Computed properties of Co3PtSi4 (R3)

Co3PtSi4 was built from Co3NiSi4 (R3; itself made from CoSi by substitution) by replacing Ni by Pt.

How was it computed?
Structure relaxed by PBE in the program VASP. Relaxed separately: the machine-learned potential SevenNet-l3i5.

Computing times, on virtual CPUs of a shared server
Method | k-points | One run
PBE (VASP) | 8×8×8 | not given
r2SCAN (GPAW) | 8×8×8 | 7 min on 4 CPUs
SevenNet-l3i5 | n/a | under 1 s on 1 CPU
One run is the wall time to compute the 8-atom cell from scratch, at fixed geometry with those k-points, plus any analysis of its bands, orbitals and charges, which differs between methods.

The density of states is a broadened average over interpolated bands, and can be 20% or more from the value at the Fermi level itself. The properties listed below are for a state with no moment on Co.

Where are the atoms?
data_Co3PtSi4
_symmetry_space_group_name_H-M 'R3'
_symmetry_Int_Tables_number 146
_cell_length_a 6.413
_cell_length_b 6.413
_cell_length_c 7.959
_cell_angle_alpha 90
_cell_angle_beta 90
_cell_angle_gamma 120
loop_
_atom_site_label
_atom_site_fract_x
_atom_site_fract_y
_atom_site_fract_z
Si1 0 0 0.8288
Si2 0.098 0.4044 0.0612
Co1 0.0668 0.6339 0.281
Pt1 0 0 0.1448

What is known of its stability?
At 0 K, SevenNet-l3i5 finds no imaginary vibration in a supercell of 64 atoms.

What does the calculation predict?
Method | Formation energy (eV/atom) | Volume per atom (Å³) | Bulk modulus (GPa) | Density of states at E_F (states/eV per atom)
PBE | −0.509 | 11.81 | n/a | 0.44
SevenNet-l3i5 | −0.562 | 11.80 | 228 | n/a

It has no band gap in PBE, and the states at the Fermi level are mainly Co d. The tight-binding model GFN1-xTB disagrees on the bulk modulus, giving 147 GPa.